Crystal record: PrCr4Ge2 (P42/mnm)

The starting structure is that of YRe4Si2 (P42/mnm), with Y replaced by Pr, Re replaced by Cr, and Si replaced by Ge.

Method
VASP relaxed the atoms and the lattice in PBE, with PBE PAW potentials (Cr_pv, Ge_d, Pr_3), a 520 eV cutoff, Gaussian smearing of 0.1 eV and 4×4×7 k-points along the computed cell's own vectors. The spins are collinear and spin–orbit coupling is left out, so no moment has an orbital part. An atom's moment is the part within a sphere round it, so the atoms' moments needn't add up to the cell's.

Computing times, on virtual CPUs of a shared Intel Xeon server
Method | k-points | Work | Runs | Total CPU time
PBE (VASP) | 4×4×7 | 1 cell of 14 atoms, relaxed | 12 | 15 h
A total includes any relaxation, mostly from another method's geometry, and further runs for band edges, spin states, other properties or references, whose cells and meshes can differ.

A machine-learned potential finds that the relaxed structure, once disturbed, distorts and gains about 93 meV per atom or more. The 4f electrons of Pr are frozen in the core, as in Pr³⁺, so no computed moment includes theirs. By Hund's rules the free ion has 3.2 μB, from spin and orbit together, and a crystal's field can lower that. The PBE formation energy is against the pure elements, each relaxed by the same method, and has no fitted corrections. In a test on known compounds, such values lay typically 0.05 eV per atom from measured enthalpies, and over 0.18 in one case of ten. It doesn't show whether the crystal is stable against other compounds.

Results
Net spin moment of the 14-atom cell, without the 4f electrons of Pr: PBE gives 0.00 μB
Formation energy: PBE gives −0.041 eV/atom
Volume: PBE gives 16.19 Å³ per atom

In PBE the state given has no atom with a moment of 0.1 μB or more, and no gap or one of under 0.1 eV. Its spins started with sizes of 3 μB on Cr. The crystal was first relaxed from a start with parallel spins, and two other patterns of signs were then tried at that geometry. Both ended with much the same moments as the first. An order that wasn't tried may lie lower. The relaxation kept the symmetry of the atoms and their starting spins. Any distortions of under 0.02 Å were then averaged out.

Structure
The crystal is tetragonal, P42/mnm (No. 136), with a = 7.398 Å, c = 4.140 Å. These and the sites are of the conventional cell, and the computed one has 14 atoms.

Element | Site | Position | Spin moment in PBE, without the 4f electrons of Pr (μB)
Cr | 8i | 0.0894, 0.3883, 0 | 0.00
Ge | 4g | 0.2133, 0.7867, 0 | 0.00
Pr | 2b | 0, 0, 1/2 | 0.00